Relaxed structures: Sc3Sb2Se

In Sc3Sb2Se, every Sb atom was replaced by As, W or Bi. Each began in the structure of Sc3Sb2Se, and the atoms and the lattice relaxed within its symmetry.

Sc3Sb2Se (Immm), relaxed in optB86b-vdW (VASP):
{"group": "Immm", "cell": {"a": 4.023, "b": 5.739, "c": 12.158}, "sites": [["Sb", "4j", 0, 0.5, 0.3302], ["Sc", "2a", 0, 0, 0], ["Sc", "4i", 0, 0, 0.3423], ["Se", "2d", 0, 0.5, 0]]}

Sc3Sb2Se (Immm), relaxed in r2SCAN-L (VASP):
{"group": "Immm", "cell": {"a": 4.044, "b": 5.763, "c": 12.2}, "sites": [["Sb", "4j", 0, 0.5, 0.331], ["Sc", "2a", 0, 0, 0], ["Sc", "4i", 0, 0, 0.3407], ["Se", "2d", 0, 0.5, 0]]}

Sc3Sb2Se (Immm), relaxed in HSEsol (our DFT code):
{"group": "Immm", "cell": {"a": 4.0, "b": 5.695, "c": 12.05}, "sites": [["Sb", "4j", 0, 0.5, 0.3306], ["Sc", "2a", 0, 0, 0], ["Sc", "4i", 0, 0, 0.3413], ["Se", "2d", 0, 0.5, 0]]}

Sc3W2Se (Immm), unstable to distortion according to a learned potential, relaxed in PBEsol (our DFT code):
{"group": "Immm", "cell": {"a": 2.974, "b": 4.973, "c": 15.689}, "sites": [["Sc", "2a", 0, 0, 0], ["Sc", "4i", 0, 0, 0.3665], ["Se", "2d", 0, 0.5, 0], ["W", "4j", 0, 0.5, 0.2863]]}

Sc3W2Se (Immm), unstable to distortion according to a learned potential, relaxed in r2SCAN+SOC (our DFT code):
{"group": "Immm", "cell": {"a": 3.026, "b": 5.019, "c": 15.766}, "sites": [["Sc", "2a", 0, 0, 0], ["Sc", "4i", 0, 0, 0.3669], ["Se", "2d", 0, 0.5, 0], ["W", "4j", 0, 0.5, 0.2867]]}

Sc3W2Se (Immm), unstable to distortion according to a learned potential, relaxed in HSE06 (our DFT code):
{"group": "Immm", "cell": {"a": 3.004, "b": 5.053, "c": 15.523}, "sites": [["Sc", "2a", 0, 0, 0], ["Sc", "4i", 0, 0, 0.3663], ["Se", "2d", 0, 0.5, 0], ["W", "4j", 0, 0.5, 0.2924]]}

Sc3Bi2Se (Immm), relaxed in optB86b-vdW (VASP):
{"group": "Immm", "cell": {"a": 4.064, "b": 5.841, "c": 12.391}, "sites": [["Bi", "4j", 0, 0.5, 0.3277], ["Sc", "2a", 0, 0, 0], ["Sc", "4i", 0, 0, 0.3495], ["Se", "2d", 0, 0.5, 0]]}

Sc3Bi2Se (Immm), relaxed in r2SCAN-L (VASP):
{"group": "Immm", "cell": {"a": 4.089, "b": 5.872, "c": 12.425}, "sites": [["Bi", "4j", 0, 0.5, 0.3284], ["Sc", "2a", 0, 0, 0], ["Sc", "4i", 0, 0, 0.3484], ["Se", "2d", 0, 0.5, 0]]}

Sc3Bi2Se (Immm), relaxed in HSEsol (our DFT code):
{"group": "Immm", "cell": {"a": 4.045, "b": 5.793, "c": 12.254}, "sites": [["Bi", "4j", 0, 0.5, 0.3284], ["Sc", "2a", 0, 0, 0], ["Sc", "4i", 0, 0, 0.3482], ["Se", "2d", 0, 0.5, 0]]}

Sc3Bi2Se (Immm), relaxed in optB88-vdW (SIESTA):
{"group": "Immm", "cell": {"a": 4.108, "b": 5.884, "c": 12.453}, "sites": [["Bi", "4j", 0, 0.5, 0.3288], ["Sc", "2a", 0, 0, 0], ["Sc", "4i", 0, 0, 0.3476], ["Se", "2d", 0, 0.5, 0]]}

Sc3Bi2Se (Immm), held on the lattice of Sc3Sb2Se, relaxed in r2SCAN (our DFT code):
{"group": "Immm", "cell": {"a": 4.048, "b": 5.77, "c": 12.213}, "sites": [["Bi", "4j", 0, 0.5, 0.3284], ["Sc", "2a", 0, 0, 0], ["Sc", "4i", 0, 0, 0.3479], ["Se", "2d", 0, 0.5, 0]]}

Sc3Bi2Se (Immm), held on the lattice of Sc3Sb2Se, relaxed in PBEsol (our DFT code):
{"group": "Immm", "cell": {"a": 3.989, "b": 5.696, "c": 12.068}, "sites": [["Bi", "4j", 0, 0.5, 0.327], ["Sc", "2a", 0, 0, 0], ["Sc", "4i", 0, 0, 0.3504], ["Se", "2d", 0, 0.5, 0]]}

Sc3Bi2Se (Immm), held on the lattice of Sc3Sb2Se, relaxed in r2SCAN+SOC (our DFT code):
{"group": "Immm", "cell": {"a": 4.048, "b": 5.769, "c": 12.208}, "sites": [["Bi", "4j", 0, 0.5, 0.3284], ["Sc", "2a", 0, 0, 0], ["Sc", "4i", 0, 0, 0.3479], ["Se", "2d", 0, 0.5, 0]]}

Sc3Bi2Se (Immm), held on the lattice of Sc3Sb2Se, relaxed in HSE06 (our DFT code):
{"group": "Immm", "cell": {"a": 4.039, "b": 5.75, "c": 12.164}, "sites": [["Bi", "4j", 0, 0.5, 0.3282], ["Sc", "2a", 0, 0, 0], ["Sc", "4i", 0, 0, 0.3484], ["Se", "2d", 0, 0.5, 0]]}
